Relaxed structures: InGa5P5As

One point defect at a time was put into InGa5P5As: Ga-on-As antisite; As-on-In antisite. The perfect cell has 48 atoms. Its lattice was held, and the atoms relaxed.

A neutral Ga-on-As antisite in InGa5P5As (P3m1), 48-atom cell, relaxed in PBE:
{"group": "P3m1", "cell": {"a": 7.947, "c": 19.507}, "sites": [["As", "3d", 0.0012, 0.5006, 0.6193], ["Ga", "1a", 0, 0, 0.0081], ["Ga", "1a", 0, 0, 0.4907], ["Ga", "1a", 0, 0, 0.6144], ["Ga", "1b", "1/3", "2/3", 0.3305], ["Ga", "1c", "2/3", "1/3", 0.1684], ["Ga", "1c", "2/3", "1/3", 0.6632], ["Ga", "3d", 0.1653, 0.3305, 0.6672], ["Ga", "3d", 0.1667, 0.3334, 0.1694], ["Ga", "3d", 0.3354, 0.1677, 0.3294], ["Ga", "3d", 0.5004, 0.0009, 0.0086], ["Ga", "3d", 0.5008, 0.0015, 0.4908], ["In", "1b", "1/3", "2/3", 0.8411], ["In", "3d", 0.3344, 0.1672, 0.8374], ["P", "1a", 0, 0, 0.1302], ["P", "1b", "1/3", "2/3", 0.453], ["P", "1b", "1/3", "2/3", 0.9715], ["P", "1c", "2/3", "1/3", 0.2896], ["P", "1c", "2/3", "1/3", 0.785], ["P", "3d", 0.1667, 0.3333, 0.2913], ["P", "3d", 0.1683, 0.3366, 0.7876], ["P", "3d", 0.3336, 0.1668, 0.4511], ["P", "3d", 0.3337, 0.1668, 0.969], ["P", "3d", 0.5, 0.0001, 0.1304]]}

A neutral As-on-In antisite in InGa5P5As (P3m1), 48-atom cell, relaxed in PBE:
{"group": "P3m1", "cell": {"a": 7.947, "c": 19.507}, "sites": [["As", "1a", 0, 0, 0.8329], ["As", "1c", "2/3", "1/3", 0.6189], ["As", "3d", 0.167, 0.3339, 0.6184], ["Ga", "1a", 0, 0, 0.3304], ["Ga", "1b", "1/3", "2/3", 0.172], ["Ga", "1b", "1/3", "2/3", 0.663], ["Ga", "1c", "2/3", "1/3", 0.0078], ["Ga", "1c", "2/3", "1/3", 0.4919], ["Ga", "3d", 0.1654, 0.3308, 0.01], ["Ga", "3d", 0.1668, 0.3336, 0.4914], ["Ga", "3d", 0.3331, 0.1665, 0.1694], ["Ga", "3d", 0.3331, 0.1665, 0.6619], ["Ga", "3d", 0.5003, 0.0005, 0.331], ["In", "3d", 0.0017, 0.5009, 0.8375], ["P", "1a", 0, 0, 0.4528], ["P", "1a", 0, 0, 0.975], ["P", "1b", "1/3", "2/3", 0.2936], ["P", "1b", "1/3", "2/3", 0.7845], ["P", "1c", "2/3", "1/3", 0.1302], ["P", "3d", 0.0009, 0.5005, 0.9693], ["P", "3d", 0.168, 0.3361, 0.132], ["P", "3d", 0.326, 0.163, 0.7834], ["P", "3d", 0.3337, 0.1668, 0.2918], ["P", "3d", 0.5002, 0.0004, 0.4531]]}
